Computed properties of BiPd2In (F-43m)

BiPd2In was modelled from AgCu2Sn (F-43m; itself made from Cu3Sn by substitution) by replacing Cu by Au, then replacing Sn by In, then replacing Au by Pd, then replacing Ag by Bi.

How was it computed?
Structure relaxed by PBEsol in the program VASP. Relaxed separately: the machine-learned potential PET-OMat-S, r2SCAN (VASP) and PBE (GPAW).

Computing times, on virtual CPUs of a shared server
Method | k-points | One run
PBEsol (VASP) | 11×11×11 | not given
PBE (GPAW) | 11×11×11 | 2.5 min on 2 CPUs
r2SCAN (VASP) | 11×11×11 | not given
PET-OMat-S | n/a | under 1 s on 1 CPU
One run is the wall time to compute the 4-atom cell from scratch, at fixed geometry with those k-points, plus any analysis of its bands, orbitals and charges, which differs between methods.

A machine-learned potential finds that this structure, once disturbed, distorts and gains at least 328 meV per atom. The density of states is a broadened average over interpolated bands, and can be 20% or more from the value at the Fermi level itself. The Fermi velocity is from interpolated bands, which at times puts it 10 to 20% too low.

What does the calculation predict?
Property | Method and value
Formation energy (eV/atom) | PBEsol gives −0.045, PET-OMat-S gives −0.056
Volume per atom (Å³) | PBEsol gives 19.51, PET-OMat-S gives 20.66, r2SCAN gives 20.11, PBE gives 20.60
Density of states at E_F (states/eV per atom) | PBEsol gives 0.63, r2SCAN gives 0.64, PBE gives 0.66
Mean Fermi velocity (10⁵ m/s) | PBEsol gives 5.9, r2SCAN gives 5.7, PBE gives 5.7

It has no band gap in PBEsol.

What is known of its stability?
At 0 K, PET-OMat-S finds it unstable against strain.

Where are the atoms?
The crystal is cubic (F-43m). Its primitive cell in POSCAR format:
BiPd2In
1.0
0 3.3918 3.3918
3.3918 0 3.3918
3.3918 3.3918 0
Pd Bi In
2 1 1
Direct
0.5 0.5 0.5
0.25 0.25 0.25
0.75 0.75 0.75
0 0 0